Relaxed structures: W2HfMoS4Se4

In a sheet of W2HfMoS4Se4, every W atom was replaced by Nb or Re. Each began in the structure of W2HfMoS4Se4, and the atoms and the in-plane lattice relaxed within its symmetry.

A sheet of W2HfMoS4Se4, relaxed in PBE (VASP):
12
Lattice="3.3286 0 0 0 11.614 0 0 0 16.4404" pbc="T T F"
Se 1.664 4.911 6.503
Se 0 7.783 6.501
Se 1.664 10.641 6.6
S 0 1.824 6.79
W 1.664 6.874 8.208
Mo 0 9.637 8.245
W 1.664 0.899 8.314
Hf 0 3.916 8.315
S 0 7.744 9.737
S 0 1.825 9.843
S 1.664 5.003 9.817
Se 1.664 10.561 9.945

A sheet of W2HfMoS4Se4, relaxed in LDA (GPAW):
12
Lattice="3.2519 0 0 0 11.3594 0 0 0 16.4404" pbc="T T F"
Se 1.626 4.803 6.518
Se 0 7.613 6.521
Se 1.626 10.407 6.608
S 0 1.788 6.802
W 1.626 6.717 8.21
Mo 0 9.431 8.241
W 1.626 0.875 8.311
Hf 0 3.83 8.32
S 0 7.578 9.723
S 0 1.784 9.826
S 1.626 4.897 9.812
Se 1.626 10.325 9.927

A sheet of Nb2HfMoS4Se4, relaxed in PBE (VASP):
12
Lattice="3.4122 0 0 0 11.8038 0 0 0 16.4694" pbc="T T F"
Se 0 7.94 6.483
Se 1.706 4.966 6.571
Se 1.706 10.8 6.558
S 0 1.892 6.795
Nb 1.706 7.036 8.223
Mo 0 9.825 8.23
Nb 1.706 0.841 8.32
Hf 0 3.91 8.376
S 0 7.922 9.722
S 1.706 5.072 9.823
S 0 1.88 9.877
Se 1.706 10.704 9.968

A sheet of Nb2HfMoS4Se4, relaxed in LDA (GPAW):
12
Lattice="3.3317 0 0 0 11.5455 0 0 0 16.4694" pbc="T T F"
Se 0 7.763 6.5
Se 1.666 4.854 6.592
Se 1.666 10.555 6.567
S 0 1.854 6.807
Nb 1.666 6.88 8.227
Mo 0 9.613 8.222
Nb 1.666 0.829 8.308
Hf 0 3.83 8.39
S 0 7.756 9.715
S 1.666 4.974 9.822
S 0 1.827 9.857
Se 1.666 10.462 9.939

A sheet of Re2HfMoS4Se4, relaxed in PBE (VASP):
12
Lattice="3.2903 0 0 0 11.3801 0 0 0 16.435" pbc="T T F"
Se 1.645 4.823 6.475
Se 0 7.599 6.532
Se 1.645 10.457 6.58
S 0 1.803 6.753
Re 1.645 6.701 8.209
Re 1.645 0.883 8.297
Hf 0 3.783 8.282
Mo 0 9.461 8.253
S 0 7.561 9.719
S 0 1.817 9.845
S 1.645 4.894 9.826
Se 1.645 10.396 9.967

A sheet of Re2HfMoS4Se4, relaxed in LDA (GPAW):
12
Lattice="3.2121 0 0 0 11.1182 0 0 0 16.435" pbc="T T F"
Se 1.606 4.713 6.492
Se 0 7.422 6.548
Se 1.606 10.216 6.589
S 0 1.759 6.762
Re 1.606 6.544 8.213
Re 1.606 0.859 8.293
Hf 0 3.703 8.279
Mo 0 9.246 8.251
S 0 7.387 9.712
S 0 1.771 9.827
S 1.606 4.785 9.822
Se 1.606 10.157 9.95
